Monoclinic GeSi5P7N from first principles

GeSi5P7N was modelled from GeSi5N8 (Pm; itself made from Si3N4 by substitution) by replacing 87.5% of the N by P in an ordered pattern.

We optimised the atoms and lattice with plane-wave PBE in VASP, keeping the symmetry. For comparison we relaxed it with the machine-learned potential PET-OMat-S.

Computing times, on virtual CPUs of a shared server
Method | k-points | One run
PBE (VASP) | 5×11×5 | 4 min on 8 CPUs
PET-OMat-S | n/a | under 1 s on 1 CPU
One run is the wall time to compute the 14-atom cell from scratch, at fixed geometry with those k-points, plus any analysis of its bands, orbitals and charges, which differs between methods.

An atom moved by 1.6 Å as the cell relaxed, so its bonds may not be those that it was built with. A machine-learned potential finds that this structure, once disturbed, distorts and gains at least 9 meV per atom. The formation energy's elemental references include orthorhombic P.

The crystal is monoclinic (Pm). Its primitive cell in fractional coordinates:
a, b, c = 9.739, 3.572, 9.831 Å; α, β, γ = 90°, 119.58°, 90°
N 0.333 0 0.6669
P 0.6687 0.5 0.3383
P 0.3305 0 0.317
P 0.042 0.5 0.3558
P 0.3035 0.5 0.9542
P 0.694 0 0.0101
P 0.6468 0.5 0.6868
P 0.9827 0 0.6701
Si 0.2069 0 0.4613
Si 0.4953 0.5 0.423
Si 0.5403 0 0.7457
Si 0.2499 0 0.7914
Si 0.9266 0.5 0.5072
Ge 0.5797 0.5 0.0722

Ge has 4 P at 2.31 to 2.34 Å.

Method | Band gap (eV) | Formation energy (eV/atom) | Volume per atom (Å³)
PBE | 0.05 | −0.202 | 21.24
PET-OMat-S | n/a | −0.213 | 21.27

At 0 K, PET-OMat-S finds it unstable, with imaginary vibration at the zone centre (down to 130i cm⁻¹).